Relaxed structures: MnZnTe2

Films of MnZnTe2 with (11-20) faces were cut to different thicknesses. Each has the bulk's composition, and bare surfaces. Indices refer to the conventional cell of the ordered crystal (R3m). On the cubic axes of the simpler crystal in which Mn and Zn aren't told apart, (11-20) is of the type {110}. The in-plane lattice was held at the bulk's, and all atoms relaxed.

MnZnTe2 (R3m), spin-polarized, not the ground state, relaxed in PBEsol (VASP):
{"group": "R3m", "cell": {"a": 4.352, "c": 21.353}, "sites": [["Mn", "3a", 0, 0, 0.0007], ["Te", "3a", 0, 0, 0.1263], ["Te", "3a", 0, 0, 0.6231], ["Zn", "3a", 0, 0, 0.4998]]}

The (11-20) surface of MnZnTe2 (R3m), 4.3 Å film, spin-polarized, not the ground state, relaxed in PBEsol (VASP):
8
Lattice="7.5484 -0.0007 0 -2.5084 7.1081 0 0 0 15.1709" pbc="T T F"
Te -1.017 6.103 6.213
Te 3.967 2.488 6.332
Zn 3.581 0.095 7.254
Mn 6.063 3.751 7.362
Mn 7.317 0.197 7.809
Zn 2.327 3.649 7.917
Te 2.713 6.042 8.839
Te 0.237 2.549 8.958

The (11-20) surface of MnZnTe2 (R3m), 6.5 Å film, spin-polarized, not the ground state, relaxed in PBEsol (VASP):
12
Lattice="7.5484 -0.0007 0 -2.5084 7.1081 0 0 0 17.3418" pbc="T T F"
Te -1.204 6.231 6.292
Te 3.742 2.646 6.363
Zn 3.54 0.163 7.031
Mn 6.092 3.685 6.956
Te 0.217 2.531 8.671
Zn 2.741 3.421 8.671
Te 2.69 6.101 8.671
Mn -2.262 6.919 8.671
Zn 3.54 0.163 10.311
Mn 6.092 3.685 10.386
Te 3.742 2.646 10.979
Te -1.204 6.231 11.05

The (11-20) surface of MnZnTe2 (R3m), 8.7 Å film, spin-polarized, not the ground state, relaxed in PBEsol (VASP):
16
Lattice="7.5484 -0.0007 0 -2.5084 7.1081 0 0 0 19.5127" pbc="T T F"
Te -1.176 6.202 6.182
Te 3.747 2.65 6.374
Zn 3.476 0.185 7.103
Mn 5.97 3.799 7.242
Mn -2.352 6.983 8.441
Zn 2.653 3.474 8.587
Te 2.643 6.138 8.718
Te 0.172 2.553 8.824
Te -1.082 6.107 10.689
Te 3.897 2.584 10.795
Zn 1.398 7.028 10.926
Mn -1.098 3.429 11.072
Mn 7.224 0.245 12.271
Zn 2.222 3.739 12.409
Te 2.493 6.204 13.139
Te 0.079 2.648 13.331
